Relaxed structures: NaCd15O16

A second Na atom was put on Cd sites at different distances from the first, in Na-doped CdO. All runs used one cell of 32 atoms, in which the atoms and the lattice relaxed.

NaCd15O16 (Im-3m), relaxed in r2SCAN:
{"group": "Im-3m", "cell": {"a": 9.391}, "sites": [["Cd", "6b", 0, 0, 0.5], ["Cd", "24h", 0, 0.2482, 0.2482], ["Na", "2a", 0, 0, 0], ["O", "8c", 0.25, 0.25, 0.25], ["O", "12d", 0, 0.25, 0.5], ["O", "12e", 0, 0, 0.2561]]}

NaCd15O16 (Im-3m), relaxed in PBEsol:
{"group": "Im-3m", "cell": {"a": 9.361}, "sites": [["Cd", "6b", 0, 0, 0.5], ["Cd", "24h", 0, 0.2484, 0.2484], ["Na", "2a", 0, 0, 0], ["O", "8c", 0.25, 0.25, 0.25], ["O", "12d", 0, 0.25, 0.5], ["O", "12e", 0, 0, 0.2567]]}

NaCd7O8 (Fmmm), close pair, relaxed in r2SCAN:
{"group": "Fmmm", "cell": {"a": 9.359, "b": 13.264, "c": 13.269}, "sites": [["Cd", "8h", 0, 0.1265, 0.5], ["Cd", "16j", 0.25, 0.25, 0.1235], ["Cd", "16m", 0, 0.1249, 0.2485], ["Cd", "16n", 0.246, 0, 0.1231], ["Na", "8h", 0, 0.1238, 0], ["O", "8i", 0, 0, 0.1326], ["O", "8i", 0, 0, 0.3759], ["O", "16k", 0.25, 0.125, 0.25], ["O", "16m", 0, 0.2459, 0.3714], ["O", "16o", 0.2448, 0.1251, 0.5]]}

NaCd7O8 (Fmmm), close pair, relaxed in PBEsol:
{"group": "Fmmm", "cell": {"a": 9.336, "b": 13.222, "c": 13.227}, "sites": [["Cd", "8h", 0, 0.1263, 0.5], ["Cd", "16j", 0.25, 0.25, 0.1236], ["Cd", "16m", 0, 0.1249, 0.2487], ["Cd", "16n", 0.2464, 0, 0.1233], ["Na", "8h", 0, 0.124, 0], ["O", "8i", 0, 0, 0.1333], ["O", "8i", 0, 0, 0.3759], ["O", "16k", 0.25, 0.125, 0.25], ["O", "16m", 0, 0.2455, 0.371], ["O", "16o", 0.2441, 0.1251, 0.5]]}

NaCd7O8 (P4/mmm), far pair, relaxed in r2SCAN:
{"group": "P4/mmm", "cell": {"a": 6.614, "c": 4.685}, "sites": [["Cd", "1c", 0.5, 0.5, 0], ["Cd", "2f", 0, 0.5, 0], ["Cd", "4k", 0.2458, 0.2458, 0.5], ["Na", "1a", 0, 0, 0], ["O", "1b", 0, 0, 0.5], ["O", "1d", 0.5, 0.5, 0.5], ["O", "2e", 0, 0.5, 0.5], ["O", "4j", 0.2545, 0.2545, 0]]}

NaCd7O8 (P4/mmm), far pair, relaxed in PBEsol:
{"group": "P4/mmm", "cell": {"a": 6.592, "c": 4.673}, "sites": [["Cd", "1c", 0.5, 0.5, 0], ["Cd", "2f", 0, 0.5, 0], ["Cd", "4k", 0.2459, 0.2459, 0.5], ["Na", "1a", 0, 0, 0], ["O", "1b", 0, 0, 0.5], ["O", "1d", 0.5, 0.5, 0.5], ["O", "2e", 0, 0.5, 0.5], ["O", "4j", 0.2551, 0.2551, 0]]}
